Relaxed structures: Mo2ReSSe5

Hydrostatic pressure was applied to Mo2ReSSe5. The atoms and the lattice relaxed at each pressure.

Mo2ReSSe5 (Cm), relaxed in rev-vdW-DF2 (VASP):
{"group": "Cm", "cell": {"a": 5.632, "b": 9.769, "c": 6.721, "beta": 105.87}, "sites": [["Mo", "4b", 0.1596, 0.1606, 0.0028], ["Re", "2a", 0.1832, 0.5, 0.0036], ["S", "2a", 0.0791, 0, 0.2472], ["Se", "2a", 0.4109, 0.5, 0.7276], ["Se", "4b", 0.0864, 0.335, 0.2628], ["Se", "4b", 0.4169, 0.1645, 0.7437]]}

Mo2ReSSe5 (Cm), at 2 GPa, relaxed in r2SCAN+D3(BJ) (VASP):
{"group": "Cm", "cell": {"a": 5.626, "b": 9.736, "c": 6.536, "beta": 106.38}, "sites": [["Mo", "4b", 0.3402, 0.3383, 0.9974], ["Re", "2a", 0.3171, 0, 0.9965], ["S", "2a", 0.4191, 0.5, 0.7498], ["Se", "2a", 0.0897, 0, 0.2749], ["Se", "4b", 0.085, 0.336, 0.2598], ["Se", "4b", 0.4124, 0.1646, 0.7337]]}

Mo2ReSSe5 (Cm), at 2 GPa, relaxed in rev-vdW-DF2 (VASP):
{"group": "Cm", "cell": {"a": 5.591, "b": 9.705, "c": 6.572, "beta": 106.24}, "sites": [["Mo", "4b", 0.1603, 0.1608, 0.0028], ["Re", "2a", 0.1818, 0.5, 0.0037], ["S", "2a", 0.0818, 0, 0.2537], ["Se", "2a", 0.4084, 0.5, 0.7212], ["Se", "4b", 0.0894, 0.3347, 0.2701], ["Se", "4b", 0.4138, 0.1646, 0.7363]]}

Mo2ReSSe5 (Cm), at 4 GPa, relaxed in r2SCAN+D3(BJ) (VASP):
{"group": "Cm", "cell": {"a": 5.581, "b": 9.675, "c": 6.444, "beta": 106.55}, "sites": [["Mo", "4b", 0.16, 0.1612, 0.0026], ["Re", "2a", 0.1822, 0.5, 0.0036], ["S", "2a", 0.0827, 0, 0.2554], ["Se", "2a", 0.4082, 0.5, 0.7201], ["Se", "4b", 0.0897, 0.335, 0.2711], ["Se", "4b", 0.4132, 0.1642, 0.7353]]}

Mo2ReSSe5 (Cm), at 4 GPa, relaxed in rev-vdW-DF2 (VASP):
{"group": "Cm", "cell": {"a": 5.557, "b": 9.648, "c": 6.474, "beta": 106.44}, "sites": [["Mo", "4b", 0.1607, 0.1611, 0.0028], ["Re", "2a", 0.1809, 0.5, 0.0038], ["S", "2a", 0.0835, 0, 0.258], ["Se", "2a", 0.407, 0.5, 0.717], ["Se", "4b", 0.0914, 0.3344, 0.2751], ["Se", "4b", 0.4117, 0.1647, 0.7313]]}

Mo2ReSSe5 (Cm), at 8 GPa, relaxed in r2SCAN+D3(BJ) (VASP):
{"group": "Cm", "cell": {"a": 5.514, "b": 9.57, "c": 6.315, "beta": 106.78}, "sites": [["Mo", "4b", 0.1606, 0.1613, 0.0026], ["Re", "2a", 0.1811, 0.5, 0.0037], ["S", "2a", 0.0852, 0, 0.2622], ["Se", "2a", 0.4059, 0.5, 0.7138], ["Se", "4b", 0.0925, 0.3345, 0.2781], ["Se", "4b", 0.4103, 0.1644, 0.7281]]}

Mo2ReSSe5 (Cm), at 8 GPa, relaxed in rev-vdW-DF2 (VASP):
{"group": "Cm", "cell": {"a": 5.497, "b": 9.544, "c": 6.341, "beta": 106.67}, "sites": [["Mo", "4b", 0.1614, 0.1617, 0.0027], ["Re", "2a", 0.1795, 0.5, 0.0038], ["S", "2a", 0.086, 0, 0.2642], ["Se", "2a", 0.4053, 0.5, 0.7112], ["Se", "4b", 0.0939, 0.3342, 0.2822], ["Se", "4b", 0.4087, 0.1647, 0.724]]}
